Relaxed structures: ScVO4

Biaxial strain was applied to ScVO4 in the (001) plane. Positive strain is tensile. Indices refer to the conventional cell of the ordered crystal (I41/a). The atoms and the rest of the lattice relaxed, so that the only stress is the imposed one.

ScVO4 (I41/a), relaxed in SG4 (VASP):
{"group": "I4_1/a", "origin": 2, "cell": {"a": 4.845, "c": 10.565}, "sites": [["O", "16f", 0.162, 0.012, 0.2921], ["Sc", "4a", 0, 0.25, 0.125], ["V", "4b", 0, 0.25, 0.625]]}

ScVO4 (I41/a), relaxed in vdW-DF2 (SIESTA):
{"group": "I4_1/a", "origin": 2, "cell": {"a": 4.965, "c": 10.908}, "sites": [["O", "16f", 0.1607, 0.4875, 0.2935], ["Sc", "4a", 0, 0.25, 0.125], ["V", "4b", 0, 0.25, 0.625]]}

ScVO4 (I41/a), -1.5% biaxial strain in the (001) plane, relaxed in r2SCAN (our DFT code):
{"group": "I4_1/a", "origin": 2, "cell": {"a": 4.779, "c": 10.778}, "sites": [["O", "16f", 0.1649, 0.4882, 0.2935], ["Sc", "4a", 0, 0.25, 0.125], ["V", "4b", 0, 0.25, 0.625]]}

ScVO4 (I41/a), -1.5% biaxial strain in the (001) plane, relaxed in PBEsol (our DFT code):
{"group": "I4_1/a", "origin": 2, "cell": {"a": 4.764, "c": 10.705}, "sites": [["O", "16f", 0.165, 0.4872, 0.2927], ["Sc", "4a", 0, 0.25, 0.125], ["V", "4b", 0, 0.25, 0.625]]}

ScVO4 (I41/a), -1.5% biaxial strain in the (001) plane, relaxed in SG4 (VASP):
{"group": "I4_1/a", "origin": 2, "cell": {"a": 4.772, "c": 10.722}, "sites": [["O", "16f", 0.165, 0.4873, 0.2926], ["Sc", "4a", 0, 0.25, 0.125], ["V", "4b", 0, 0.25, 0.625]]}

ScVO4 (I41/a), -1.5% biaxial strain in the (001) plane, relaxed in r2SCAN+rVV10 (our DFT code):
{"group": "I4_1/a", "origin": 2, "cell": {"a": 4.768, "c": 10.723}, "sites": [["O", "16f", 0.1652, 0.4881, 0.2929], ["Sc", "4a", 0, 0.25, 0.125], ["V", "4b", 0, 0.25, 0.625]]}

ScVO4 (I41/a), -1.5% biaxial strain in the (001) plane, relaxed in vdW-DF2 (SIESTA):
{"group": "I4_1/a", "origin": 2, "cell": {"a": 4.89, "c": 11.097}, "sites": [["O", "16f", 0.1645, 0.4868, 0.2945], ["Sc", "4a", 0, 0.25, 0.125], ["V", "4b", 0, 0.25, 0.625]]}

ScVO4 (I41/a), -0.75% biaxial strain in the (001) plane, relaxed in r2SCAN (our DFT code):
{"group": "I4_1/a", "origin": 2, "cell": {"a": 4.815, "c": 10.697}, "sites": [["O", "16f", 0.1635, 0.4885, 0.2932], ["Sc", "4a", 0, 0.25, 0.125], ["V", "4b", 0, 0.25, 0.625]]}

ScVO4 (I41/a), -0.75% biaxial strain in the (001) plane, relaxed in PBEsol (our DFT code):
{"group": "I4_1/a", "origin": 2, "cell": {"a": 4.8, "c": 10.624}, "sites": [["O", "16f", 0.1636, 0.4876, 0.2924], ["Sc", "4a", 0, 0.25, 0.125], ["V", "4b", 0, 0.25, 0.625]]}

ScVO4 (I41/a), -0.75% biaxial strain in the (001) plane, relaxed in SG4 (VASP):
{"group": "I4_1/a", "origin": 2, "cell": {"a": 4.808, "c": 10.642}, "sites": [["O", "16f", 0.1636, 0.4876, 0.2924], ["Sc", "4a", 0, 0.25, 0.125], ["V", "4b", 0, 0.25, 0.625]]}

ScVO4 (I41/a), -0.75% biaxial strain in the (001) plane, relaxed in r2SCAN+rVV10 (our DFT code):
{"group": "I4_1/a", "origin": 2, "cell": {"a": 4.804, "c": 10.645}, "sites": [["O", "16f", 0.1638, 0.4885, 0.2926], ["Sc", "4a", 0, 0.25, 0.125], ["V", "4b", 0, 0.25, 0.625]]}

ScVO4 (I41/a), -0.75% biaxial strain in the (001) plane, relaxed in vdW-DF2 (SIESTA):
{"group": "I4_1/a", "origin": 2, "cell": {"a": 4.927, "c": 11.001}, "sites": [["O", "16f", 0.1628, 0.4872, 0.294], ["Sc", "4a", 0, 0.25, 0.125], ["V", "4b", 0, 0.25, 0.625]]}

ScVO4 (I41/a), +0.75% biaxial strain in the (001) plane, relaxed in r2SCAN (our DFT code):
{"group": "I4_1/a", "origin": 2, "cell": {"a": 4.888, "c": 10.546}, "sites": [["O", "16f", 0.1598, 0.4893, 0.2924], ["Sc", "4a", 0, 0.25, 0.125], ["V", "4b", 0, 0.25, 0.625]]}

ScVO4 (I41/a), +0.75% biaxial strain in the (001) plane, relaxed in PBEsol (our DFT code):
{"group": "I4_1/a", "origin": 2, "cell": {"a": 4.873, "c": 10.475}, "sites": [["O", "16f", 0.1601, 0.4884, 0.2917], ["Sc", "4a", 0, 0.25, 0.125], ["V", "4b", 0, 0.25, 0.625]]}

ScVO4 (I41/a), +0.75% biaxial strain in the (001) plane, relaxed in SG4 (VASP):
{"group": "I4_1/a", "origin": 2, "cell": {"a": 4.881, "c": 10.493}, "sites": [["O", "16f", 0.1602, 0.4884, 0.2917], ["Sc", "4a", 0, 0.25, 0.125], ["V", "4b", 0, 0.25, 0.625]]}

ScVO4 (I41/a), +0.75% biaxial strain in the (001) plane, relaxed in r2SCAN+rVV10 (our DFT code):
{"group": "I4_1/a", "origin": 2, "cell": {"a": 4.877, "c": 10.5}, "sites": [["O", "16f", 0.1604, 0.4893, 0.292], ["Sc", "4a", 0, 0.25, 0.125], ["V", "4b", 0, 0.25, 0.625]]}

ScVO4 (I41/a), +0.75% biaxial strain in the (001) plane, relaxed in vdW-DF2 (SIESTA):
{"group": "I4_1/a", "origin": 2, "cell": {"a": 5.002, "c": 10.824}, "sites": [["O", "16f", 0.1584, 0.4879, 0.2929], ["Sc", "4a", 0, 0.25, 0.125], ["V", "4b", 0, 0.25, 0.625]]}

ScVO4 (I41/a), +1.5% biaxial strain in the (001) plane, relaxed in r2SCAN (our DFT code):
{"group": "I4_1/a", "origin": 2, "cell": {"a": 4.924, "c": 10.475}, "sites": [["O", "16f", 0.1575, 0.4897, 0.2919], ["Sc", "4a", 0, 0.25, 0.125], ["V", "4b", 0, 0.25, 0.625]]}

ScVO4 (I41/a), +1.5% biaxial strain in the (001) plane, relaxed in PBEsol (our DFT code):
{"group": "I4_1/a", "origin": 2, "cell": {"a": 4.909, "c": 10.404}, "sites": [["O", "16f", 0.1579, 0.4888, 0.2913], ["Sc", "4a", 0, 0.25, 0.125], ["V", "4b", 0, 0.25, 0.625]]}

ScVO4 (I41/a), +1.5% biaxial strain in the (001) plane, relaxed in SG4 (VASP):
{"group": "I4_1/a", "origin": 2, "cell": {"a": 4.917, "c": 10.423}, "sites": [["O", "16f", 0.158, 0.0112, 0.2913], ["Sc", "4a", 0, 0.25, 0.125], ["V", "4b", 0, 0.25, 0.625]]}

ScVO4 (I41/a), +1.5% biaxial strain in the (001) plane, relaxed in r2SCAN+rVV10 (our DFT code):
{"group": "I4_1/a", "origin": 2, "cell": {"a": 4.913, "c": 10.432}, "sites": [["O", "16f", 0.1583, 0.4897, 0.2916], ["Sc", "4a", 0, 0.25, 0.125], ["V", "4b", 0, 0.25, 0.625]]}

ScVO4 (I41/a), +1.5% biaxial strain in the (001) plane, relaxed in vdW-DF2 (SIESTA):
{"group": "I4_1/a", "origin": 2, "cell": {"a": 5.039, "c": 10.739}, "sites": [["O", "16f", 0.1558, 0.4882, 0.2922], ["Sc", "4a", 0, 0.25, 0.125], ["V", "4b", 0, 0.25, 0.625]]}

ScVO4 (I41/a), +1.5% biaxial strain in the (001) plane, other dimensions held, relaxed in r2SCAN (our DFT code):
{"group": "I4_1/a", "origin": 2, "cell": {"a": 4.924, "c": 10.619}, "sites": [["O", "16f", 0.158, 0.4895, 0.293], ["Sc", "4a", 0, 0.25, 0.125], ["V", "4b", 0, 0.25, 0.625]]}

ScVO4 (I41/a), +1.5% biaxial strain in the (001) plane, other dimensions held, relaxed in PBEsol (our DFT code):
{"group": "I4_1/a", "origin": 2, "cell": {"a": 4.909, "c": 10.547}, "sites": [["O", "16f", 0.1581, 0.4885, 0.2923], ["Sc", "4a", 0, 0.25, 0.125], ["V", "4b", 0, 0.25, 0.625]]}

ScVO4 (I41/a), +1.5% biaxial strain in the (001) plane, other dimensions held, relaxed in SG4 (VASP):
{"group": "I4_1/a", "origin": 2, "cell": {"a": 4.917, "c": 10.566}, "sites": [["O", "16f", 0.1582, 0.0115, 0.2924], ["Sc", "4a", 0, 0.25, 0.125], ["V", "4b", 0, 0.25, 0.625]]}

ScVO4 (I41/a), +1.5% biaxial strain in the (001) plane, other dimensions held, relaxed in r2SCAN+rVV10 (our DFT code):
{"group": "I4_1/a", "origin": 2, "cell": {"a": 4.913, "c": 10.572}, "sites": [["O", "16f", 0.1585, 0.4894, 0.2926], ["Sc", "4a", 0, 0.25, 0.125], ["V", "4b", 0, 0.25, 0.625]]}

ScVO4 (I41/a), +1.5% biaxial strain in the (001) plane, other dimensions held, relaxed in vdW-DF2 (SIESTA):
{"group": "I4_1/a", "origin": 2, "cell": {"a": 5.039, "c": 10.909}, "sites": [["O", "16f", 0.157, 0.4882, 0.2936], ["Sc", "4a", 0, 0.25, 0.125], ["V", "4b", 0, 0.25, 0.625]]}
